CoPdNi2 (I4/mmm)

The starting structure is that of Ni (Fm-3m), with 1/4 of the Ni replaced by Pd and 1/4 of the Ni replaced by Co in one ordered arrangement.

Method
PBE: plane-wave DFT (VASP), gave the structure
SevenNet-0: machine-learned potential, relaxed for itself
SCAN: meta-GGA DFT (VASP), at the PBE geometry

Computing times, on virtual CPUs of a shared server
Method | k-points | One run
PBE (VASP) | 14×14×14 | 2.5 min on 2 CPUs
SCAN (VASP) | 14×14×14 | 12 min on 8 CPUs
SevenNet-0 | n/a | under 1 s on 1 CPU
One run is the wall time to compute the 4-atom cell from scratch, at fixed geometry with those k-points, plus any analysis of its bands, orbitals and charges, which differs between methods.

The plasma energy is the unscreened one, from the bands' slopes on the Fermi surface, which was sampled on a fine grid of its own, and not on the k-mesh. It is not the plasmon's energy, which is shifted by transitions between bands. Among metals that have been measured, Drude fits to optical data mostly come within 10% of such values for simple and noble metals. They are up to about 40% lower for transition metals and their compounds, and lower still for strongly correlated ones. The mean over directions is a root mean square. Bulk CoPdNi2 was computed with parallel spins. At its relaxed geometry under PBE, the lower of two antiparallel starts ends about 75 meV per magnetic atom higher, and no other order was tried.

Structure
The crystal is tetragonal, I4/mmm (No. 139), with a = 3.649 Å, c = 7.279 Å. Its sites are Co 2a (0, 0, 0); Ni 4d (0, 1/2, 1/4); Pd 2b (0, 0, 1/2).

Properties
Method | Formation energy (eV/atom) | Spin moment per atom (μB) | Volume per atom (Å³) | Drude plasma energy (mean over directions), in eV
PBE | 0.044 | 0.86 | 12.11 | 5.98
SevenNet-0 | 0.090 | n/a | 12.13 | n/a
SCAN | n/a | 0.96 | n/a | n/a

It has no band gap in PBE, and the states at the Fermi level are mainly Ni d and Co d.

Stability
At 0 K, SevenNet-0 finds no imaginary vibration in a supercell of 32 atoms. In PBE it is unstable against its elements.